Computed properties of SrCa4MgS6 (C2/m)

SrCa4MgS6 was built from SrCa5O6 (C2/m) by replacing 20% of the Ca by Mg in an ordered pattern, then replacing O by S.

How was it computed?
VASP relaxed the cell in HSE06, with PBE PAW potentials (Mg, S, Ca_sv, Sr_sv), a 520 eV cutoff, Gaussian smearing of 0.02 eV, 25% exact exchange screened at 0.2 1/Å, and energies, forces and stresses corrected to twice the k-points along each axis by r2SCAN's change. A copy was also relaxed with r2SCAN (VASP) and the machine-learned potential SevenNet-0+D3(BJ).

Computing times, on virtual CPUs of a shared Intel Xeon server
Method | k-points | One run
HSE06 (VASP) | 2×2×2 | 4.8 min on 4 CPUs
r2SCAN (VASP) | 5×5×4 | 5 min on 4 CPUs
MS-PBEl (VASP) | 5×5×4 | 8.1 min on 2 CPUs
DSH (VASP) | 3×3×3 | 7.3 min on 16 CPUs
SevenNet-0+D3(BJ) | n/a | under 1 s on 1 CPU
One run is the wall time to compute the 12-atom cell from scratch, at fixed geometry with those k-points, plus any analysis of its bands, orbitals and charges, which differs between methods. One run of DSH (VASP) leaves out the run for its permittivity. Semilocal runs correct the energies, forces and stresses of HSE06 (VASP) for a coarse k-mesh, and a single run's time leaves them out.

The formation energy's elemental references include the S8 molecule. Optical values are for the mean permittivity over polarisations, from direct transitions, broadened by 0.1 eV or more, and lack excitons, local fields and phonons. They have a k-mesh of their own (8×8×6), which can leave them a few per cent off. For HSE06 they come from its own bands, often on a coarser mesh. The onset of absorption is not the band gap. In tests on known crystals, it was typically 23% too low in PBEsol and 8% too low in r2SCAN, but 9% too high with the hybrid HSE06. The HSE06 k-mesh is coarse, which can put its gap about 0.1 eV off.

Where are the atoms?
data_SrCa4MgS6
_symmetry_space_group_name_H-M 'C2/m'
_symmetry_Int_Tables_number 12
_cell_length_a 6.945
_cell_length_b 12.1
_cell_length_c 6.935
_cell_angle_alpha 90
_cell_angle_beta 109.02
_cell_angle_gamma 90
loop_
_atom_site_label
_atom_site_fract_x
_atom_site_fract_y
_atom_site_fract_z
S1 0.7332 0 0.2653
S2 0.2619 0.1656 0.2593
Mg1 0 0.5 0.5
Ca1 0 0.3329 0
Ca2 0 0.1662 0.5
Sr1 0 0 0

What does the calculation predict?
Method | Band gap (eV) | Formation energy (eV/atom) | Volume per atom (Å³) | Onset of strong absorption (10 per μm), in eV
HSE06 | 3.53 | −2.143 | 22.96 | 4.52
r2SCAN | 2.93 | −2.292 | 23.01 | 3.88
SevenNet-0+D3(BJ) | n/a | −2.172 | 22.29 | n/a

In HSE06 the gap is indirect; the valence edge is mainly S p; the conduction edge is mainly Ca d and Sr d.

What is known of its stability?
At 0 K, SevenNet-0+D3(BJ) finds no imaginary vibration at the zone centre.